Ba4HgPb2 (R-3m)

This crystal was built from Sr4HgPb2 (R-3m) by replacing Sr by Ba.

Method
The geometry is from r2SCAN (VASP, 520 eV cutoff) under symmetry constraints. Single-point runs followed with MS2 (VASP). Values from PBEsol (VASP) and the machine-learned potential SevenNet-l3i5 follow a separate relaxation.

Computing times, on virtual CPUs of a shared AMD EPYC server
Method | k-points | One run
r2SCAN (VASP) | 5×5×5 | not given
PBEsol (VASP) | 5×5×5 | not given
MS2 (VASP) | 5×5×5 | not given
TASK (GPAW) | 5×5×5 | 16 min on 8 CPUs
M06-HF (VASP) | 3×3×3 | not given
HSE06 (VASP) | 3×3×3 | not given
SevenNet-l3i5 | n/a | under 1 s on 1 CPU
One run is the wall time to compute the 7-atom cell from scratch, at fixed geometry with those k-points, plus any analysis of its bands, orbitals and charges, which differs between methods.

Spin-orbit coupling is left out of the properties listed below, though the crystal holds Hg and Pb.

Structure
The crystal is trigonal (R-3m). Its primitive cell in POSCAR format:
Ba4HgPb2
1.0
-2.9994 5.1951 0
2.9994 5.1951 0
2.9994 -1.7317 -9.7917
Ba Hg Pb
4 1 2
Direct
0.753 0.1235 0.6294
0.247 0.8765 0.3706
0.2529 0.3735 0.8794
0.7471 0.6265 0.1206
0 0 0
0.502 0.249 0.253
0.498 0.751 0.747

Properties
Band gap (eV): r2SCAN gives 0.37, PBEsol gives 0.14, MS2 gives 0.16
Formation energy (eV/atom): r2SCAN gives −0.732, PBEsol gives −0.585, SevenNet-l3i5 gives −0.592
Volume per atom (Å³): r2SCAN gives 43.59, PBEsol gives 41.40, SevenNet-l3i5 gives 44.57
Bulk modulus (GPa): r2SCAN gives 23, PBEsol gives 23, SevenNet-l3i5 gives 22
Harmonic-mean electron mass (m_e): r2SCAN gives 0.491
Shear modulus (GPa): r2SCAN gives 14, PBEsol gives 14, SevenNet-l3i5 gives 9
Debye temperature from elasticity (K): r2SCAN gives 140, PBEsol gives 136, SevenNet-l3i5 gives 115

In r2SCAN the gap is indirect. M06-HF typically makes a semiconductor's gap 4.5 eV too wide. The hybrid M06-HF in the program VASP disagrees on the band gap, giving 4.39 eV. TASK in the program GPAW disagrees on the band gap, giving 0.77 eV.

Stability
At 0 K, PBEsol finds no imaginary vibration at the zone centre.